In5N3As2 (R3m)

This crystal was modelled from Ga5N3P2 (R3m; itself made from GaN by substitution) by replacing P by As, then replacing Ga by In.

We optimised the atoms and lattice with plane-wave PBEsol in our DFT code, keeping the symmetry. We then ran mTASK (VASP) on the result. For comparison we relaxed it with the machine-learned potential PET-OMat-S and r2SCAN (VASP).

Computing times, on virtual CPUs of a shared AMD EPYC server
Method | k-points | One run
PBEsol (our DFT code) | 10×10×10 | 2.9 min on 1 CPU
mTASK (VASP) | 10×10×10 | not given
r2SCAN (VASP) | 10×10×10 | not given
HISS (our DFT code) | 6×6×6 | 66 s on 6 CPUs
HSE06 (our DFT code) | 6×6×6 | 69 s on 6 CPUs
PET-OMat-S | n/a | under 1 s on 1 CPU
One run is the wall time to compute the 10-atom cell from scratch, at fixed geometry with those k-points, plus any analysis of its bands, orbitals and charges, which differs between methods.

mTASK is a more strongly nonlocal form of the meta-GGA TASK, made for the gaps of low-dimensional materials. The density of states is a broadened average over interpolated bands, and can be 20% or more from the value at the Fermi level itself.

The crystal is trigonal, R3m (No. 160, hexagonal axes), with a = 3.779 Å, c = 48.201 Å. Its sites are N 3a (0, 0, 0.6502), 3a (0, 0, 0.2593), 3a (0, 0, 0.0410); As 3a (0, 0, 0.8548), 3a (0, 0, 0.4413); In 3a (0, 0, 0.9957), 3a (0, 0, 0.6054), 3a (0, 0, 0.2151), 3a (0, 0, 0.8013), 3a (0, 0, 0.3859).

Property | PBEsol | PET-OMat-S | mTASK | r2SCAN
Formation energy (eV/atom) | 0.132 | 0.129 | n/a | −0.002
Volume per atom (Å³) | 19.87 | 20.80 | n/a | 20.14
Bulk modulus (GPa) | n/a | 73 | n/a | n/a
Density of states at E_F (states/eV per atom) | 0.16 | n/a | 0.09 | 0.11

It has no band gap in PBEsol.

At 0 K, PET-OMat-S finds it unstable, with imaginary vibration in a supercell of 40 atoms (down to 54i cm⁻¹). In PBEsol it is unstable against its elements.